Monoclinic Sr2RuFeSe6 from first principles

This crystal was derived from Sr2RuFeO6 (C2/m) by replacing O by Se.

Method
We optimised the atoms and lattice with plane-wave PBEsol in our DFT code, keeping the symmetry. We then ran the hybrid HSE12 (our DFT code) and OFR2 (VASP) on the result.

Computing times, on virtual CPUs of a shared AMD EPYC server
Method | k-points | One run
PBEsol (our DFT code) | 6×6×6 | 86 s on 2 CPUs
OFR2 (VASP) | 6×6×6 | not given
r2SCAN (VASP) | 6×6×6 | not given
HSE12 (our DFT code) | 3×3×3 | 4 min on 2 CPUs
One run is the wall time to compute the 10-atom cell from scratch, at fixed geometry with those k-points, plus any analysis of its bands, orbitals and charges, which differs between methods.

The cell's proportions changed by 31% as it relaxed. A machine-learned potential finds that this structure, once disturbed, distorts and gains at least 139 meV per atom. HSE12 is a refit of the screened hybrid HSE06, with more exact exchange. OFR2 is an orbital-free form of r2SCAN, made for metals, which takes the density's Laplacian in place of the kinetic energy density. The density of states is a broadened average over interpolated bands, and can be 20% or more from the value at the Fermi level itself. Bulk Sr2RuFeSe6 was computed with parallel spins. At its relaxed geometry under PBEsol, the lower of two antiparallel starts ends about 30 meV per magnetic atom lower, so the moment, gap and stability given are not the ground state's.

Properties
Property | Method and value
Formation energy (eV/atom) | PBEsol gives −0.745
Spin moment per atom (μB) | PBEsol gives 0.36, HSE12 gives 0.47, OFR2 gives 0.38
Volume per atom (Å³) | PBEsol gives 22.03
Density of states at E_F (states/eV per atom) | PBEsol gives 0.86, OFR2 gives 0.72

It has no band gap in PBEsol, and the states at the Fermi level are mainly Se p, Fe d and Ru d. The hybrid HSE06 in our DFT code has no result, as its electronic state failed the program's own checks. The hybrid HSE06 in the program VASP has no result, as it failed a test of convergence.

Structure
The crystal is monoclinic (C2/m). Its primitive cell in POSCAR format:
Sr2RuFeSe6
1.0
-1.634 2.9587 -5.8769
-1.634 -2.9587 -5.8769
-4.5882 0 6.2825
Se Fe Sr Ru
6 1 2 1
Direct
0.2486 0.2486 0.1547
0.7514 0.7514 0.8453
0.8037 0.3179 0.3054
0.1963 0.6821 0.6946
0.6821 0.1963 0.6946
0.3179 0.8037 0.3054
0 0 0
0.2338 0.2338 0.7537
0.7662 0.7662 0.2463
0.5 0.5 0.5